Relaxed structures: NaZn2AlSe4

The Na and Zn atoms of NaZn2AlSe4 were arranged in different patterns on the sites that they share. All patterns used one cell of 16 atoms with 6 of these sites, and the atoms and the lattice relaxed.

NaZn2AlSe4 (Fmm2), relaxed in PBEsol (VASP):
{"group": "Fmm2", "cell": {"a": 8.432, "b": 8.434, "c": 10.928}, "sites": [["Al", "4a", 0, 0, 0.5], ["Na", "4a", 0, 0, 0.0001], ["Se", "8c", 0, 0.2257, 0.6326], ["Se", "8d", 0.2257, 0, 0.3674], ["Zn", "8b", 0.25, 0.25, 0.25]]}

NaZn2AlSe4 (Ama2), relaxed in N12 (VASP):
{"group": "Ama2", "cell": {"a": 7.979, "b": 8.185, "c": 11.935}, "sites": [["Al", "4b", 0.25, 0.2689, 0.2488], ["Na", "4a", 0, 0, 0.4935], ["Se", "4b", 0.25, 0.0105, 0.1317], ["Se", "4b", 0.25, 0.4973, 0.1371], ["Se", "8c", 0.008, 0.266, 0.3674], ["Zn", "4a", 0, 0, 0.9998], ["Zn", "4b", 0.25, 0.2317, 0.7544]]}

NaZn2AlSe4 (P1), relaxed in N12 (VASP):
16
Lattice="-2.9237 2.9588 5.6905 2.861 -2.855 5.6002 5.9184 5.9476 0.0222" pbc="T T T"
Se 1.666 1.766 1.477
Se 4.321 4.41 1.532
Zn 5.783 3.04 2.899
Se -1.343 1.369 4.062
Se 7.127 4.398 4.306
Se 1.363 4.602 4.303
Se 4.471 1.641 4.358
Al 5.873 5.9 5.513
Zn 2.899 3.058 5.611
Al 5.818 0.258 5.725
Na -2.728 2.925 5.837
Se 1.43 1.387 6.79
Se 4.344 4.62 7.042
Zn 2.9 0.122 8.308
Zn 5.786 3.087 8.433
Na 0.059 2.87 8.616

NaZn2AlSe4 (Aem2), relaxed in N12 (VASP):
{"group": "Aem2", "cell": {"a": 8.164, "b": 7.975, "c": 11.932}, "sites": [["Al", "4c", 0.2599, 0.25, 0.2493], ["Na", "4a", 0, 0, 0.0006], ["Se", "4c", 0.0125, 0.25, 0.3464], ["Se", "4c", 0.4973, 0.25, 0.379], ["Se", "8d", 0.2709, 0.0054, 0.1349], ["Zn", "4b", 0.5, 0, 0.0049], ["Zn", "4c", 0.2493, 0.25, 0.7501]]}
